Relaxed structures: Fe6Co2Pt3Ni

Biaxial strain was applied to Fe6Co2Pt3Ni in the (100) plane. Positive strain is tensile. Indices refer to the conventional cell of the ordered crystal (Amm2). The atoms and the rest of the lattice relaxed, so that the only stress is the imposed one.

Fe6Co2Pt3Ni (Amm2), +0.75% biaxial strain in the (100) plane, spin-polarized, relaxed in PBEsol (VASP):
{"group": "Amm2", "cell": {"a": 3.513, "b": 5.286, "c": 15.776}, "sites": [["Co", "2b", 0.5, 0, 0.1715], ["Co", "2b", 0.5, 0, 0.8318], ["Fe", "4d", 0, 0.2395, 0.0893], ["Fe", "4d", 0, 0.2417, 0.2539], ["Fe", "4d", 0, 0.2485, 0.9068], ["Ni", "2b", 0.5, 0, 0.3312], ["Pt", "2b", 0.5, 0, 0.4963], ["Pt", "2b", 0.5, 0, 0.6707], ["Pt", "2b", 0.5, 0, 0.9986]]}

Fe6Co2Pt3Ni (Amm2), +1.5% biaxial strain in the (100) plane, spin-polarized, relaxed in PBEsol (VASP):
{"group": "Amm2", "cell": {"a": 3.477, "b": 5.325, "c": 15.894}, "sites": [["Co", "2b", 0.5, 0, 0.1715], ["Co", "2b", 0.5, 0, 0.8317], ["Fe", "4d", 0, 0.2389, 0.0894], ["Fe", "4d", 0, 0.2415, 0.2541], ["Fe", "4d", 0, 0.2485, 0.9064], ["Ni", "2b", 0.5, 0, 0.3315], ["Pt", "2b", 0.5, 0, 0.4965], ["Pt", "2b", 0.5, 0, 0.6707], ["Pt", "2b", 0.5, 0, 0.9984]]}

Fe6Co2Pt3Ni (Amm2), +2.25% biaxial strain in the (100) plane, spin-polarized, relaxed in PBEsol (VASP):
{"group": "Amm2", "cell": {"a": 3.442, "b": 5.365, "c": 16.011}, "sites": [["Co", "2b", 0.5, 0, 0.1715], ["Co", "2b", 0.5, 0, 0.8315], ["Fe", "4d", 0, 0.2383, 0.0895], ["Fe", "4d", 0, 0.2412, 0.2543], ["Fe", "4d", 0, 0.2484, 0.9061], ["Ni", "2b", 0.5, 0, 0.3317], ["Pt", "2b", 0.5, 0, 0.4966], ["Pt", "2b", 0.5, 0, 0.6707], ["Pt", "2b", 0.5, 0, 0.9982]]}

Fe6Co2Pt3Ni (Amm2), +2.25% biaxial strain in the (100) plane, other dimensions held, spin-polarized, relaxed in PBEsol (VASP):
{"group": "Amm2", "cell": {"a": 3.548, "b": 5.365, "c": 16.011}, "sites": [["Co", "2b", 0.5, 0, 0.1716], ["Co", "2b", 0.5, 0, 0.8317], ["Fe", "4d", 0, 0.2397, 0.0891], ["Fe", "4d", 0, 0.2421, 0.2539], ["Fe", "4d", 0, 0.2486, 0.9068], ["Ni", "2b", 0.5, 0, 0.3315], ["Pt", "2b", 0.5, 0, 0.4964], ["Pt", "2b", 0.5, 0, 0.6706], ["Pt", "2b", 0.5, 0, 0.9986]]}
